Crystal record: ScPdPtSn (F-43m)

ScPdPtSn was built from ScPdCuSn (F-43m) by replacing Cu by Pt.

r2SCAN: meta-GGA DFT (our DFT code), gave the structure
HSE06: hybrid DFT (our DFT code), relaxed for itself

Computing times, on virtual CPUs of a shared AMD EPYC server
Method | k-points | One run
r2SCAN (our DFT code) | 10×10×10 | 30 s on 1 CPU
r2SCAN+SOC (our DFT code) | 10×10×10 | 62 s on 1 CPU
MS-PBEl (VASP) | 10×10×10 | not given
HSE06 (our DFT code) | 8×8×8 | 36 s on 4 CPUs
HSE12s+SOC (our DFT code) | 8×8×8 | 2.1 min on 12 CPUs
One run is the wall time to compute the 4-atom cell from scratch, at fixed geometry with those k-points, plus any analysis of its bands, orbitals and charges, which differs between methods.

The plasma energy is the unscreened one, from the bands' slopes on the Fermi surface, which was sampled on a fine grid of its own, and not on the k-mesh. It is not the plasmon's energy, which is shifted by transitions between bands. Among metals that have been measured, Drude fits to optical data mostly come within 10% of such values for simple and noble metals. They are up to about 40% lower for transition metals and their compounds, and lower still for strongly correlated ones. Spin-orbit coupling can matter with Pt: in tests on metals with 5d elements, it lowered the plasma energy by 5% typically and 17% at most. The product ρλ of resistivity and mean free path follows from the Fermi surface alone, which was sampled on a fine grid of its own, and not on the k-mesh. It assumes one mean free path λ for all electrons, and gives neither ρ nor λ by itself. The smaller it is, the less resistivity a thin film's or wire's surfaces add. As a guide to real films it is rough: among metals that have been measured, fits to resistivity against thickness match it for some, and are larger for most, at times tenfold. Spin-orbit coupling can matter with Pt: in tests on W and Pt, it raised ρλ by 10 to 25%. HSE06 tends to make a metal's bands too wide and its moments too large, so a GGA is often nearer to measurement.

The crystal is cubic (F-43m). Its primitive cell in fractional coordinates:
a, b, c = 4.631, 4.631, 4.631 Å; α, β, γ = 60°, 60°, 60°
Sc 0 0 0
Pt 0.25 0.25 0.25
Pd 0.75 0.75 0.75
Sn 0.5 0.5 0.5

At 0 K, PBEsol in our DFT code finds an imaginary vibration in a supercell of 256 atoms, which may only come from too few k-points, though HSE06 finds no imaginary vibration at the zone centre.

Method | Formation energy (eV/atom) | Volume per atom (Å³) | Drude plasma energy (mean over directions), in eV | Resistivity times mean free path, ρλ (mean over directions), in 10⁻¹⁶ Ω m²
r2SCAN | −0.957 | 17.56 | 4.95 | 13.1
HSE06 | −1.104 | 17.53 | n/a | n/a

It has no band gap in r2SCAN. It has none in HSE06 or HSE12s+SOC either.